Relaxed structures: TiCo2

In TiCo2, one Ti atom in 8 was replaced by Ce, Gd or Er. All runs used one cell of 24 atoms, in which the atoms and the lattice relaxed.

TiCo2 (Fd-3m), relaxed in rSCAN (VASP):
{"group": "Fd-3m", "origin": 2, "cell": {"a": 6.57}, "sites": [["Co", "16d", 0, 0, 0.5], ["Ti", "8a", 0.125, 0.125, 0.125]]}

Ce substituting for Ti in TiCo2 (Fd-3m), 1 in 8, relaxed in r2SCAN (our DFT code):
{"group": "P-43m", "cell": {"a": 6.646}, "sites": [["Ce", "1a", 0, 0, 0], ["Co", "4e", 0.3751, 0.3751, 0.6249], ["Co", "12i", 0.1298, 0.1298, 0.6149], ["Ti", "3c", 0, 0.5, 0.5], ["Ti", "4e", 0.2608, 0.2608, 0.2608]]}

Ce substituting for Ti in TiCo2 (Fd-3m), 1 in 8, relaxed in PBEsol (our DFT code):
{"group": "P-43m", "cell": {"a": 6.616}, "sites": [["Ce", "1a", 0, 0, 0], ["Co", "4e", 0.3753, 0.3753, 0.6247], ["Co", "12i", 0.1297, 0.1297, 0.6156], ["Ti", "3c", 0, 0.5, 0.5], ["Ti", "4e", 0.2599, 0.2599, 0.2599]]}

Ce substituting for Ti in TiCo2 (Fd-3m), 1 in 8, relaxed in LDA (VASP):
{"group": "P-43m", "cell": {"a": 6.549}, "sites": [["Ce", "1a", 0, 0, 0], ["Co", "4e", 0.3753, 0.3753, 0.6247], ["Co", "12i", 0.1298, 0.1298, 0.6155], ["Ti", "3c", 0, 0.5, 0.5], ["Ti", "4e", 0.26, 0.26, 0.26]]}

Ce substituting for Ti in TiCo2 (Fd-3m), 1 in 8, relaxed in TM (VASP):
{"group": "P-43m", "cell": {"a": 6.639}, "sites": [["Ce", "1a", 0, 0, 0], ["Co", "4e", 0.3753, 0.3753, 0.6247], ["Co", "12i", 0.1292, 0.1292, 0.6162], ["Ti", "3c", 0, 0.5, 0.5], ["Ti", "4e", 0.259, 0.259, 0.259]]}

Ce substituting for Ti in TiCo2 (Fd-3m), 1 in 8, relaxed in rSCAN (VASP):
{"group": "P-43m", "cell": {"a": 6.635}, "sites": [["Ce", "1a", 0, 0, 0], ["Co", "4e", 0.3751, 0.3751, 0.6249], ["Co", "12i", 0.1299, 0.1299, 0.6149], ["Ti", "3c", 0, 0.5, 0.5], ["Ti", "4e", 0.2607, 0.2607, 0.2607]]}

Ce substituting for Ti in TiCo2 (Fd-3m), 1 in 8, relaxed in HSE06 (our DFT code):
{"group": "P-43m", "cell": {"a": 6.618}, "sites": [["Ce", "1a", 0, 0, 0], ["Co", "4e", 0.3738, 0.3738, 0.6262], ["Co", "12i", 0.129, 0.129, 0.6143], ["Ti", "3c", 0, 0.5, 0.5], ["Ti", "4e", 0.2655, 0.2655, 0.2655]]}
